Computed properties of Pt7NiGe3Si5 (Pm)

The starting structure is that of PtSi (Pnma), with 1/8 of the Pt replaced by Ni and 3/8 of the Si replaced by Ge in one ordered arrangement.

Structure relaxed by PBEsol in the program VASP. Relaxed separately: the machine-learned potential MACE-MPA-0.

Computing times, on virtual CPUs of a shared server
Method | k-points | One run
PBEsol (VASP) | 6×10×3 | not given
r2SCAN (GPAW) | 6×10×3 | 16 min on 8 CPUs
MACE-MPA-0 | n/a | under 1 s on 1 CPU
One run is the wall time to compute the 16-atom cell from scratch, at fixed geometry with those k-points, plus any analysis of its bands, orbitals and charges, which differs between methods.

The density of states is a broadened average over interpolated bands, and can be 20% or more from the value at the Fermi level itself. The properties listed below are for a state with no moment on Ni.

The crystal is monoclinic, Pm (No. 6), with a = 5.564 Å, b = 3.603 Å, c = 11.997 Å, β = 90.2°. Its sites are Si 1a (0.170, 0, 0.2159), 1b (0.826, 1/2, 0.2968), 1b (0.322, 1/2, 0.9594), 1a (0.185, 0, 0.7067), 1b (0.820, 1/2, 0.7914); Ni 1a (0.995, 0, 0.3961); Ge 1a (0.684, 0, 0.0447), 1b (0.294, 1/2, 0.4475), 1a (0.685, 0, 0.5373); Pt 1a (0.507, 0, 0.3419), 1b (0.501, 1/2, 0.1588), 1b (0.011, 1/2, 0.0983), 1a (0.499, 0, 0.8470), 1b (0.496, 1/2, 0.6594), 1a (0.005, 0, 0.8994), 1b (0.000, 1/2, 0.5994).

Method | Formation energy (eV/atom) | Volume per atom (Å³) | Bulk modulus (GPa) | Density of states within 0.4 eV of E_F (states/eV per atom)
PBEsol | −0.627 | 15.03 | n/a | 0.28
MACE-MPA-0 | −0.585 | 15.45 | 170 | n/a

It has no band gap in PBEsol.

At 0 K, MACE-MPA-0 finds no imaginary vibration in a supercell of 64 atoms.